Relaxed structures: PtSn2

In PtSn2, a fraction x of the Pt atoms was replaced by Ir. Every composition used one cell of 12 atoms with 4 of these sites, and the atoms and the lattice relaxed.

PtSn2 (Fm-3m), relaxed in TM (VASP):
{"group": "Fm-3m", "cell": {"a": 6.436}, "sites": [["Pt", "4a", 0, 0, 0], ["Sn", "8c", 0.25, 0.25, 0.25]]}

PtSn2 (Fm-3m), relaxed in vdW-DF (SIESTA):
{"group": "Fm-3m", "cell": {"a": 6.722}, "sites": [["Pt", "4a", 0, 0, 0], ["Sn", "8c", 0.25, 0.25, 0.25]]}

IrPt3Sn8 (Pm-3m), relaxed in PBEsol (our DFT code):
{"group": "Pm-3m", "cell": {"a": 6.417}, "sites": [["Ir", "1a", 0, 0, 0], ["Pt", "3c", 0, 0.5, 0.5], ["Sn", "8g", 0.248, 0.248, 0.248]]}

IrPt3Sn8 (Pm-3m), relaxed in HSE06 (our DFT code):
{"group": "Pm-3m", "cell": {"a": 6.419}, "sites": [["Ir", "1a", 0, 0, 0], ["Pt", "3c", 0, 0.5, 0.5], ["Sn", "8g", 0.2479, 0.2479, 0.2479]]}

IrPtSn4 (P4/mmm), relaxed in TM (VASP):
{"group": "P4/mmm", "cell": {"a": 4.508, "c": 6.377}, "sites": [["Ir", "1a", 0, 0, 0], ["Pt", "1d", 0.5, 0.5, 0.5], ["Sn", "4i", 0, 0.5, 0.2464]]}

IrPtSn4 (P4/mmm), relaxed in r2SCAN+SOC (our DFT code):
{"group": "P4/mmm", "cell": {"a": 4.532, "c": 6.411}, "sites": [["Ir", "1a", 0, 0, 0], ["Pt", "1d", 0.5, 0.5, 0.5], ["Sn", "4i", 0, 0.5, 0.2459]]}

IrPtSn4 (P4/mmm), relaxed in HISS+SOC (our DFT code):
{"group": "P4/mmm", "cell": {"a": 4.493, "c": 6.351}, "sites": [["Ir", "1a", 0, 0, 0], ["Pt", "1d", 0.5, 0.5, 0.5], ["Sn", "4i", 0, 0.5, 0.2459]]}

IrPtSn4 (P4/mmm), relaxed in vdW-DF (SIESTA):
{"group": "P4/mmm", "cell": {"a": 4.678, "c": 6.63}, "sites": [["Ir", "1a", 0, 0, 0], ["Pt", "1d", 0.5, 0.5, 0.5], ["Sn", "4i", 0, 0.5, 0.2447]]}

IrSn2 (Fm-3m), relaxed in TM (VASP):
{"group": "Fm-3m", "cell": {"a": 6.337}, "sites": [["Ir", "4a", 0, 0, 0], ["Sn", "8c", 0.25, 0.25, 0.25]]}
